Relaxed structures: SnO2

Films of SnO2 were cut with (0001) or (10-10) faces. Each has the bulk's composition, and bare surfaces. The in-plane lattice was held at the bulk's, and all atoms relaxed.

The (10-10) surface of SnO2 (P3121), 10.6 Å film, relaxed in PBEsol (VASP):
21
Lattice="5.227 0 0 0 6.258 0 0 0 22.4491" pbc="T T F"
O 4.428 0.283 6.934
O 4.854 3.154 7.165
Sn 4.039 4.792 7.769
O 2.092 4.763 8.055
Sn 4.825 1.577 8.394
O 1.466 1.352 9.212
O 4.667 5.66 9.499
Sn 1.441 5.605 9.693
O 3.892 2.517 9.837
O 1.745 3.969 10.927
Sn 2.515 2.086 11.225
O 1.745 0.203 11.522
O 3.892 1.655 12.612
Sn 1.441 4.825 12.756
O 4.667 4.77 12.951
O 1.466 2.82 13.237
Sn 4.825 2.595 14.055
O 2.092 5.667 14.394
Sn 4.039 5.638 14.68
O 4.854 1.018 15.284
O 4.428 3.888 15.515
